Relaxed structures: BaLaCuS2Te

In BaLaCuS2Te, every La atom was replaced by Y or Lu. Each began in the structure of BaLaCuS2Te, and the atoms and the lattice relaxed within its symmetry.

BaYCuS2Te (Cmcm), held on the lattice of BaLaCuS2Te, relaxed in PBEsol (VASP):
{"group": "Cmcm", "cell": {"a": 4.183, "b": 14.274, "c": 11.485}, "sites": [["Ba", "4c", 0, 0.2107, 0.75], ["Cu", "4c", 0, 0.4827, 0.25], ["S", "8f", 0, 0.3906, 0.083], ["Te", "4c", 0, 0.0935, 0.25], ["Y", "4a", 0, 0, 0]]}
